Relaxed structures from a DFT study of F on N's site in BN (F-43m); neutral

They can include metastable forms, forms that only their symmetry keeps from distorting, and reference structures, such as a clean host or a free molecule. Many lattices were held, and may come from another functional.

A supercell with the defect (32 B, 1 F and 31 N atoms), relaxed in r2SCAN:
64
Lattice="0 7.2267 0 -7.2267 0 0 0 0 7.2267" pbc="T T T"
B -1.804 1.808 0
B -0.001 3.61 0
N -2.71 0.902 0.904
N -4.506 2.718 0.901
N -0.913 2.719 0.914
N -6.323 4.517 0.904
N -2.708 4.514 0.904
N -4.51 6.316 0.907
N -0.912 6.313 0.901
F -6.443 1.023 1.025
B -3.616 1.808 1.809
B -5.419 3.61 1.809
B -1.814 3.62 1.811
B -3.606 5.412 1.812
B -0.001 5.423 1.809
B -1.804 7.225 1.809
B -0.106 1.913 1.914
B -5.247 7.053 1.977
N -4.506 0.9 2.719
N -0.913 0.913 2.721
N -6.333 2.719 2.721
N -2.714 2.71 2.711
N -4.516 4.509 2.71
N -0.904 4.52 2.711
N -6.32 6.313 2.719
N -2.703 6.322 2.71
B -5.419 1.808 3.611
B -1.814 1.81 3.622
B -3.615 3.609 3.611
B -0.004 3.621 3.622
B -5.415 5.411 3.621
B -1.803 5.421 3.611
B -3.605 7.222 3.621
B -0.001 7.225 3.611
N -6.323 0.902 4.518
N -2.708 0.903 4.516
N -4.516 2.709 4.51
N -0.904 2.71 4.521
N -6.323 4.514 4.516
N -2.71 4.516 4.517
N -4.516 6.322 4.524
N -0.903 6.322 4.51
B -3.606 1.81 5.414
B -0.001 1.808 5.424
B -5.415 3.62 5.413
B -1.803 3.609 5.423
B -3.617 5.423 5.424
B -0.004 5.412 5.414
B -5.417 7.223 5.427
B -1.813 7.222 5.413
N -4.51 0.906 6.317
N -0.912 0.9 6.314
N -6.32 2.718 6.314
N -2.703 2.709 6.323
N -4.516 4.523 6.324
N -0.903 4.509 6.323
N -6.326 6.316 6.317
N -2.716 6.322 6.324
B -5.247 1.976 7.054
B -0.17 7.053 7.054
B -3.605 3.62 7.223
B -5.417 5.425 7.224
B -1.813 5.412 7.223
B -3.619 7.223 7.224

A supercell with the defect (108 B, 1 F and 107 N atoms), relaxed in r2SCAN:
216
Lattice="0 10.84 0 -10.84 0 0 0 0 10.84" pbc="T T T"
B -1.808 1.808 0
B -3.615 3.614 -0.001
B -0.001 3.615 0
B -5.416 5.424 -0.001
B -1.807 5.422 -0.001
B -7.226 7.225 -0.001
B -3.617 7.223 -0.001
B -5.418 9.032 -0.001
N -6.324 0.903 0.903
N -2.71 0.903 0.903
N -8.118 2.721 0.899
N -4.516 2.71 0.904
N -0.917 2.724 0.914
N -9.937 4.517 0.903
N -6.316 4.524 0.903
N -2.716 4.522 0.904
N -8.129 6.323 0.903
N -4.516 6.323 0.903
N -0.904 6.323 0.904
N -9.937 8.13 0.903
N -6.317 8.123 0.904
N -2.717 8.122 0.903
N -8.122 9.928 0.908
N -4.517 9.936 0.903
N -0.915 9.925 0.899
F -10.061 1.027 1.027
B -1.808 0 1.808
B -7.226 1.808 1.808
B -3.616 1.808 1.808
B -9.033 3.615 1.808
B -5.418 3.614 1.807
B -1.821 3.628 1.812
B -7.225 5.422 1.807
B -3.617 5.423 1.807
B -0.002 5.423 1.808
B -9.032 7.223 1.808
B -5.416 7.223 1.807
B -1.808 7.225 1.807
B -7.214 9.021 1.813
B -3.615 9.032 1.807
B -0.001 9.033 1.808
B -5.416 10.839 1.808
B -0.112 1.919 1.918
B -8.865 10.672 1.971
N -8.118 0.899 2.721
N -4.516 0.903 2.711
N -0.917 0.914 2.724
N -9.948 2.724 2.724
N -6.323 2.709 2.709
N -2.717 2.714 2.714
N -8.131 4.516 2.709
N -4.518 4.518 2.711
N -0.908 4.524 2.714
N -9.937 6.323 2.711
N -6.322 6.322 2.711
N -2.711 6.324 2.711
N -8.127 8.121 2.713
N -4.515 8.128 2.711
N -0.903 8.13 2.709
N -9.932 9.925 2.721
N -6.315 9.934 2.713
N -2.709 9.937 2.709
B -3.615 -0.001 3.614
B -0.001 0 3.615
B -9.033 1.808 3.615
B -5.418 1.807 3.614
B -1.821 1.812 3.628
B -7.228 3.612 3.611
B -3.618 3.616 3.616
B -0.006 3.628 3.628
B -9.033 5.422 3.614
B -5.42 5.42 3.614
B -1.809 5.425 3.616
B -7.224 7.222 3.615
B -3.613 7.227 3.614
B -0.001 7.225 3.614
B -9.028 9.019 3.627
B -5.415 9.031 3.615
B -1.805 9.034 3.611
B -7.212 10.835 3.627
N -9.937 0.903 4.517
N -6.316 0.903 4.524
N -2.716 0.904 4.522
N -8.131 2.709 4.516
N -4.518 2.711 4.518
N -0.908 2.714 4.524
N -9.938 4.522 4.522
N -6.324 4.516 4.516
N -2.712 4.518 4.519
N -8.129 6.322 4.518
N -4.517 6.323 4.517
N -0.905 6.324 4.518
N -9.936 8.122 4.524
N -6.322 8.129 4.518
N -2.71 8.13 4.516
N -8.127 9.933 4.525
N -4.515 9.935 4.518
N -0.902 9.937 4.516
B -5.416 -0.001 5.424
B -1.807 -0.001 5.422
B -7.225 1.807 5.422
B -3.617 1.808 5.423
B -0.002 1.808 5.423
B -9.033 3.614 5.422
B -5.42 3.614 5.42
B -1.809 3.616 5.425
B -7.226 5.42 5.42
B -3.614 5.421 5.421
B -0.001 5.423 5.423
B -9.032 7.223 5.424
B -5.419 7.226 5.421
B -1.807 7.227 5.42
B -7.224 9.031 5.425
B -3.613 9.032 5.42
B 0 9.032 5.422
B -9.031 10.838 5.424
N -8.129 0.903 6.323
N -4.516 0.903 6.323
N -0.904 0.903 6.323
N -9.937 2.71 6.323
N -6.322 2.711 6.322
N -2.711 2.711 6.324
N -8.129 4.518 6.322
N -4.517 4.517 6.323
N -0.905 4.518 6.324
N -9.937 6.323 6.323
N -6.323 6.323 6.323
N -2.711 6.323 6.323
N -8.129 8.128 6.325
N -4.517 8.129 6.323
N -0.905 8.128 6.322
N -9.937 9.936 6.323
N -6.322 9.935 6.325
N -2.711 9.935 6.322
B -7.226 0 7.225
B -3.617 -0.001 7.223
B -9.032 1.808 7.223
B -5.416 1.807 7.223
B -1.808 1.807 7.224
B -7.224 3.615 7.222
B -3.613 3.614 7.227
B -0.001 3.614 7.224
B -9.032 5.424 7.223
B -5.419 5.421 7.226
B -1.807 5.42 7.227
B -7.226 7.227 7.227
B -3.614 7.226 7.226
B 0 7.223 7.223
B -9.033 9.032 7.225
B -5.42 9.032 7.227
B -1.809 9.031 7.222
B -0.001 10.839 7.223
N -9.937 0.903 8.131
N -6.317 0.904 8.123
N -2.717 0.903 8.123
N -8.127 2.713 8.121
N -4.515 2.711 8.129
N -0.903 2.709 8.13
N -9.936 4.524 8.123
N -6.322 4.518 8.129
N -2.71 4.516 8.13
N -8.129 6.325 8.129
N -4.517 6.323 8.129
N -0.905 6.322 8.129
N -9.937 8.123 8.123
N -6.324 8.13 8.13
N -2.711 8.129 8.129
N -8.131 9.937 8.131
N -4.518 9.935 8.129
N -0.907 9.934 8.121
B -5.418 0 9.032
B -7.214 1.813 9.02
B -3.615 1.807 9.032
B -0.001 1.808 9.033
B -9.028 3.628 9.019
B -5.415 3.615 9.031
B -1.805 3.612 9.034
B -7.224 5.425 9.031
B -3.613 5.42 9.032
B 0 5.422 9.032
B -9.033 7.225 9.032
B -5.42 7.227 9.032
B -1.809 7.222 9.031
B -7.229 9.036 9.036
B -3.618 9.031 9.031
B -0.007 9.021 9.02
B -9.031 10.838 9.035
B -1.821 10.835 9.019
N -8.122 0.908 9.928
N -4.517 0.903 9.936
N -0.915 0.899 9.925
N -9.932 2.721 9.925
N -6.315 2.713 9.934
N -2.709 2.709 9.937
N -8.127 4.525 9.934
N -4.515 4.518 9.936
N -0.902 4.516 9.937
N -9.937 6.323 9.936
N -6.322 6.325 9.935
N -2.711 6.322 9.936
N -8.131 8.131 9.938
N -4.518 8.128 9.935
N -0.907 8.121 9.934
N -9.942 9.928 9.928
N -6.325 9.937 9.938
N -2.718 9.933 9.934
B -8.865 1.971 10.672
B -0.164 10.672 10.672
B -5.416 1.808 10.839
B -7.212 3.628 10.834
B -9.031 5.424 10.838
B -0.001 7.223 10.839
B -9.031 9.035 10.838
B -1.821 9.019 10.834
B -7.228 10.838 10.838
B -3.617 10.838 10.838

A supercell with the defect (32 B, 1 F and 31 N atoms), relaxed in HSE06 with r2SCAN's correction to the forces for the k-mesh:
64
Lattice="0 7.1949 0 -7.1949 0 0 0 0 7.1949" pbc="T T T"
N -2.7 0.898 0.9
N -4.487 2.707 0.899
N -0.911 2.708 0.91
N -6.296 4.497 0.9
N -2.697 4.495 0.9
N -4.49 6.288 0.903
N -0.91 6.284 0.899
F -6.423 1.017 1.028
B -1.796 0.001 1.8
B -3.6 1.802 1.8
B -5.395 3.596 1.8
B -1.806 3.607 1.802
B -3.59 5.39 1.802
B -0.001 5.4 1.8
B -0.104 1.904 1.903
B -5.227 7.028 1.963
N -4.488 0.897 2.708
N -0.912 0.908 2.711
N -6.306 2.708 2.71
N -2.703 2.698 2.7
N -4.498 4.49 2.699
N -0.901 4.5 2.7
N -6.295 6.284 2.708
N -2.693 6.294 2.699
B -0.001 0.001 3.595
B -5.395 1.802 3.594
B -1.806 1.804 3.605
B -3.599 3.596 3.594
B -0.003 3.607 3.605
B -5.392 5.39 3.603
B -1.795 5.399 3.594
B -3.589 7.192 3.603
N -6.296 0.898 4.499
N -2.698 0.899 4.496
N -4.497 2.697 4.491
N -0.901 2.698 4.502
N -6.296 4.495 4.496
N -2.699 4.496 4.498
N -4.498 6.294 4.503
N -0.9 6.294 4.492
B -3.589 1.804 5.388
B -0.001 1.802 5.398
B -5.391 3.605 5.388
B -1.795 3.596 5.397
B -3.6 5.401 5.399
B -0.003 5.39 5.388
B -5.392 7.193 5.401
B -1.805 7.192 5.388
N -4.49 0.901 6.288
N -0.909 0.897 6.286
N -6.295 2.707 6.286
N -2.693 2.697 6.296
N -4.498 4.502 6.296
N -0.9 4.49 6.296
N -6.299 6.287 6.289
N -2.705 6.294 6.296
B -5.225 1.966 7.024
B -0.164 7.028 7.025
B -1.796 1.802 7.194
B -3.589 3.605 7.19
B -0.001 3.596 7.193
B -5.392 5.403 7.191
B -1.805 5.39 7.19
B -3.602 7.193 7.191

A supercell with the defect (32 B, 1 F and 31 N atoms), relaxed in PBEsol with r2SCAN's correction to the forces for the k-mesh:
64
Lattice="0 7.2134 0 -7.2134 0 0 0 0 7.2134" pbc="T T T"
N -2.707 0.901 0.903
N -4.499 2.714 0.902
N -0.912 2.713 0.909
N -6.313 4.508 0.903
N -2.705 4.507 0.903
N -4.503 6.305 0.905
N -0.913 6.301 0.902
F -6.399 0.987 0.989
B -1.8 0 1.805
B -3.609 1.807 1.805
B -5.408 3.606 1.805
B -1.81 3.615 1.807
B -3.6 5.405 1.807
B -0.002 5.414 1.805
B -0.114 1.92 1.917
B -5.247 7.052 1.965
N -4.499 0.9 2.716
N -0.912 0.907 2.715
N -6.319 2.713 2.715
N -2.71 2.705 2.707
N -4.51 4.502 2.707
N -0.904 4.511 2.707
N -6.312 6.301 2.716
N -2.701 6.311 2.707
B -0.002 0 3.604
B -5.408 1.807 3.604
B -1.81 1.809 3.613
B -3.608 3.605 3.603
B -0.004 3.615 3.613
B -5.405 5.404 3.613
B -1.8 5.414 3.603
B -3.599 7.211 3.613
N -6.313 0.901 4.51
N -2.705 0.901 4.509
N -4.51 2.704 4.504
N -0.904 2.705 4.513
N -6.313 4.507 4.509
N -2.707 4.508 4.51
N -4.51 6.311 4.516
N -0.903 6.311 4.504
B -3.6 1.809 5.403
B -0.002 1.807 5.412
B -5.405 3.615 5.402
B -1.8 3.605 5.411
B -3.61 5.415 5.413
B -0.004 5.405 5.403
B -5.407 7.212 5.415
B -1.81 7.211 5.402
N -4.503 0.903 6.307
N -0.913 0.9 6.303
N -6.312 2.714 6.303
N -2.701 2.704 6.313
N -4.51 4.514 6.313
N -0.903 4.502 6.313
N -6.315 6.305 6.307
N -2.712 6.311 6.313
B -5.247 1.967 7.05
B -0.162 7.052 7.05
B -1.8 1.807 7.211
B -3.599 3.615 7.209
B -0.002 3.606 7.211
B -5.407 5.417 7.21
B -1.81 5.404 7.209
B -3.611 7.212 7.21
